Relaxed structures: InGa2Al4P7

One point defect at a time was put into InGa2Al4P7: P vacancy (site 6 of 7); In-on-P antisite (site 7 of 7); Ga vacancy (site 1 of 2). The perfect cell has 28 atoms. Its lattice was held, and the atoms relaxed.

A neutral P vacancy (site 6 of 7) in InGa2Al4P7 (Imm2), 28-atom cell, relaxed in r2SCAN:
27
Lattice="3.9076 3.9114 0 -3.9076 3.9114 0 -1.9538 1.9557 19.3768" pbc="T T T"
Ga 0 0.061 0.027
Ga 0 3.851 0.027
P 0 5.867 1.385
P 0 1.956 1.461
Al -1.932 5.867 2.792
Al 1.932 5.867 2.792
P -1.954 3.911 4.186
P 1.954 3.911 4.187
Al -3.907 3.916 5.561
Al -0.001 3.906 5.561
P 0 5.867 6.945
P 0 1.956 6.952
Ga -1.952 5.87 8.32
Ga 1.952 5.864 8.32
P -1.954 3.911 9.706
P -1.954 7.823 9.715
Al -3.898 3.912 11.081
Al -0.01 3.911 11.081
P -3.908 5.867 12.483
P 0 5.867 12.483
Al -1.954 2.022 13.855
Al -1.954 5.801 13.855
P -1.954 3.911 15.208
In 0.344 3.911 16.398
In -0.344 7.823 16.398
P -3.908 5.867 18.045
P 0 5.867 18.045

A neutral P vacancy (site 6 of 7) in InGa2Al4P7 (Imm2), 28-atom cell, relaxed in PBEsol:
27
Lattice="3.9013 3.9041 0 -3.9013 3.9041 0 -1.9506 1.952 19.3162" pbc="T T T"
Ga 0 0.066 0.006
Ga 0 3.838 0.006
P 0 1.952 1.442
P 0 5.856 1.352
Al -1.924 5.857 2.772
Al 1.924 5.856 2.772
P -1.951 3.904 4.164
P 1.951 3.904 4.167
Al -3.9 3.91 5.545
Al -0.001 3.898 5.545
P 0 1.952 6.938
P 0 5.856 6.928
Ga -1.948 5.861 8.304
Ga 1.948 5.851 8.304
P -1.951 3.904 9.68
P -1.951 7.808 9.7
Al -3.885 3.904 11.067
Al -0.016 3.904 11.067
P -3.901 5.856 12.467
P 0 5.856 12.467
Al -1.95 1.982 13.845
Al -1.951 5.826 13.845
P -1.951 3.904 15.17
In 0.355 3.903 16.326
In -0.355 7.809 16.326
P -3.901 5.856 17.962
P 0 5.856 17.962

A neutral In-on-P antisite (site 7 of 7) in InGa2Al4P7 (Imm2), 28-atom cell, relaxed in r2SCAN:
28
Lattice="3.9076 3.9114 0 -3.9076 3.9114 0 -1.9538 1.9557 19.3768" pbc="T T T"
Ga -3.796 3.912 0.355
Ga -0.112 3.911 0.355
P 0 1.956 1.681
P 0 5.867 1.679
Al 1.953 5.825 2.997
Al -1.953 5.909 2.997
P -1.954 3.911 4.277
P 1.954 3.911 4.355
Al -3.889 3.913 5.633
Al -0.019 3.91 5.633
P 0 5.867 6.944
P 0 1.956 6.951
Ga -1.95 5.874 8.266
Ga 1.95 5.86 8.266
P -1.954 3.911 9.581
P 1.954 3.911 9.592
Al -3.905 3.922 10.9
Al -0.003 3.901 10.9
P -3.908 5.867 12.244
P 0 5.867 12.195
Al -1.929 5.868 13.54
Al 1.929 5.866 13.54
P -1.954 3.911 14.845
P -1.954 7.823 14.847
In -0.001 3.855 16.409
In -3.907 3.967 16.409
P -3.908 5.867 18.208
In 0 5.867 18.296

A neutral In-on-P antisite (site 7 of 7) in InGa2Al4P7 (Imm2), 28-atom cell, relaxed in PBEsol:
28
Lattice="3.9013 3.9041 0 -3.9013 3.9041 0 -1.9506 1.952 19.3162" pbc="T T T"
Ga -3.783 3.905 0.347
Ga -0.118 3.903 0.347
P 0 1.952 1.666
P 0 5.856 1.664
Al 1.95 5.809 2.982
Al -1.95 5.904 2.982
P -1.951 3.904 4.25
P 1.951 3.904 4.345
Al -3.877 3.907 5.613
Al -0.024 3.901 5.613
P 0 1.952 6.932
P 0 5.856 6.922
Ga 1.945 5.847 8.241
Ga -1.945 5.865 8.241
P -1.951 3.904 9.548
P 1.951 3.904 9.564
Al -3.897 3.919 10.868
Al -0.004 3.889 10.868
P -3.901 5.856 12.218
P 0 5.856 12.155
Al -1.921 5.858 13.504
Al 1.921 5.854 13.504
P -1.951 3.904 14.809
P -1.951 7.808 14.813
In -0.002 3.84 16.364
In -3.9 3.968 16.364
P -3.901 5.856 18.147
In 0 5.856 18.238

A neutral Ga vacancy (site 1 of 2) in InGa2Al4P7 (Imm2), 28-atom cell, relaxed in r2SCAN:
27
Lattice="3.9076 3.9114 0 -3.9076 3.9114 0 -1.9538 1.9557 19.3768" pbc="T T T"
P 3.861 3.906 0.098
P -0.248 1.933 1.258
P -0.249 5.878 1.256
Al -2.17 5.865 2.662
Al 1.736 5.858 2.661
P -2.048 3.906 4.039
P 1.843 3.906 4.042
Al -0.071 7.82 5.442
Al -0.075 3.906 5.454
P 0.012 1.95 6.827
P 0.011 5.866 6.823
Ga -1.915 1.953 8.226
Ga -1.909 5.865 8.227
P -1.833 3.908 9.606
P -1.834 7.822 9.606
Al -3.757 3.924 11.004
Al 0.15 3.897 11.004
P -3.662 5.867 12.41
P 0.234 5.866 12.364
Al -1.722 1.956 13.782
Al -1.647 5.868 13.812
P -1.587 3.889 15.16
P -1.582 7.847 15.162
In -3.504 4.159 16.82
In -3.506 7.582 16.811
P 0.106 5.867 18.183
Ga -2.19 5.861 19.037

A neutral Ga vacancy (site 1 of 2) in InGa2Al4P7 (Imm2), 28-atom cell, relaxed in PBEsol:
27
Lattice="3.9013 3.9041 0 -3.9013 3.9041 0 -1.9506 1.952 19.3162" pbc="T T T"
P 3.87 3.899 0.074
P -0.255 1.932 1.231
P -0.257 5.862 1.228
Al 1.723 5.846 2.636
Al -2.177 5.855 2.638
P -2.042 3.898 4.014
P 1.844 3.899 4.02
Al -0.074 3.898 5.43
Al -0.069 7.806 5.417
P 0.015 1.946 6.807
P 0.014 5.855 6.8
Ga -1.913 1.949 8.199
Ga -1.904 5.854 8.201
P -1.829 3.901 9.578
P -1.83 7.807 9.578
Al -3.753 3.92 10.976
Al 0.148 3.887 10.976
P 0.234 5.856 12.332
P -3.653 5.856 12.389
Al -1.723 1.953 13.752
Al -1.64 5.857 13.787
P -1.579 3.881 15.136
P -1.574 7.834 15.138
In -3.496 4.162 16.784
In -3.498 7.561 16.775
P 0.101 5.857 18.12
Ga -2.196 5.849 18.971

A neutral Ga vacancy (site 1 of 2) in InGa2Al4P7 (Imm2), 28-atom cell, relaxed in r2SCAN+rVV10:
27
Lattice="3.8998 3.9029 0 -3.8998 3.9029 0 -1.9499 1.9515 19.3301" pbc="T T T"
P 3.861 3.899 0.082
P -0.245 1.934 1.244
P -0.246 5.862 1.241
Al 1.734 5.845 2.646
Al -2.164 5.855 2.647
P -2.041 3.899 4.022
P 1.843 3.899 4.028
Al -0.073 3.898 5.437
Al -0.068 7.804 5.426
P 0.014 1.946 6.811
P 0.013 5.854 6.805
Ga -1.912 1.949 8.206
Ga -1.904 5.852 8.207
P -1.829 3.9 9.584
P -1.83 7.805 9.584
Al -3.75 3.916 10.981
Al 0.149 3.887 10.981
P 0.232 5.853 12.338
P -3.656 5.853 12.389
Al -1.723 1.951 13.757
Al -1.643 5.854 13.789
P -1.586 3.878 15.136
P -1.583 7.83 15.138
In -3.502 4.157 16.79
In -3.504 7.555 16.784
P 0.101 5.854 18.135
Ga -2.191 5.849 18.983
